Al5P2Bi3 (Imm2)

Al5P2Bi3 was built from Al5P2Sb3 (Imm2; itself made from AlSb by substitution) by replacing Sb by Bi.

r2SCAN: meta-GGA DFT (VASP), gave the structure
HSE06: hybrid DFT (VASP), at the r2SCAN geometry
PBEsol: plane-wave DFT (VASP), relaxed for itself
MACE-MPA-0: machine-learned potential, relaxed for itself

Computing times, on virtual CPUs of a shared Intel Xeon server
Method | k-points | One run
r2SCAN (VASP) | 8×8×8 | not given
r2SCAN (GPAW) | 8×8×8 | 43 min on 8 CPUs
PBEsol (VASP) | 8×8×8 | not given
SCAN (VASP) | 8×8×8 | not given
TASK (VASP) | 8×8×8 | not given
HSE06 (VASP) | 4×4×4 | not given
MACE-MPA-0 | n/a | under 1 s on 1 CPU
One run is the wall time to compute the 10-atom cell from scratch, at fixed geometry with those k-points, plus any analysis of its bands, orbitals and charges, which differs between methods.

Spin-orbit coupling is left out of the properties listed below, though the crystal holds Bi. The formation energy's elemental references include orthorhombic P. The density of states is a broadened average over interpolated bands, and can be 20% or more from the value at the Fermi level itself.

The crystal is orthorhombic (Imm2). Its primitive cell in extended XYZ format, in Å:
10
Lattice="-4.225 0 0 0 0 -5.931 2.1125 -10.6823 -2.9655" pbc="T T T"
Al -2.113 -2.425 -2.798
Al 0 0 -5.782
Al 0 -8.258 -5.764
Al -2.113 -6.154 -3.171
Al 0 -4.528 -6.136
P 0 -6.255 -4.463
P -2.113 -4.427 -1.498
Bi 0 -2.366 -4.462
Bi -2.113 0 -1.499
Bi -2.113 -8.316 -7.428

Band gap (eV): r2SCAN gives 0.23, HSE06 gives 0.52, PBEsol gives 0.00
Formation energy (eV/atom): r2SCAN gives −0.219, PBEsol gives −0.098, MACE-MPA-0 gives −0.126
Volume per atom (Å³): r2SCAN gives 26.77, PBEsol gives 26.60, MACE-MPA-0 gives 27.23
Bulk modulus (GPa): MACE-MPA-0 gives 59
Density of states at E_F (states/eV per atom): PBEsol gives 0.04

The r2SCAN gap is so narrow that the bands may be crossed or inverted.

At 0 K, MACE-MPA-0 finds no imaginary vibration in a supercell of 80 atoms.